Relaxed structures: GeSi2O6

One point defect at a time was put into GeSi2O6: O vacancy (site 3 of 3); Ge vacancy; Si-on-Ge antisite. The perfect cell has 36 atoms. Its lattice was held, and the atoms relaxed.

A neutral O vacancy (site 3 of 3) in GeSi2O6 (C2), 36-atom cell, relaxed in PBEsol (Quantum ESPRESSO):
35
Lattice="-0.0307 4.9223 5.5054 -0.0307 -4.9223 5.5054 8.6587 0 -0.0483" pbc="T T T"
O 3.74 -0.943 1.345
Si 2.282 -1.391 1.89
Si 6.654 1.033 1.989
O 2.573 2.03 2.397
O 6.339 -2.397 2.712
O 6.189 2.195 3.043
O 1.772 -0.398 3.078
Si 6.446 -0.96 3.463
Si 1.977 1.123 3.609
O 4.949 -0.69 4.098
O 0.527 1.712 4.059
O 0.475 -3.399 4.22
O 7.481 -1.157 4.735
O 2.994 -3.78 4.936
O 2.969 1.174 4.901
O 7.35 3.685 4.921
Ge -0.022 2.607 5.449
Ge 8.568 -2.343 5.452
Ge 4.294 0.183 5.46
Ge 4.245 -4.818 5.573
O 1.2 -1.358 6.144
O 5.512 1.24 6.106
O 1.205 3.621 6.15
O 5.533 -3.88 6.261
O 8.118 1.461 6.606
O 3.742 -0.883 6.727
O 8.01 -3.385 6.759
Si 2.313 -1.385 7.329
Si 6.646 1.255 7.272
O 2.404 2.037 7.993
O 6.712 -0.149 8.074
O 1.821 -0.445 8.573
Si 6.255 -1.243 9.184
Si 1.911 1.054 9.192
O 4.778 -0.856 9.739
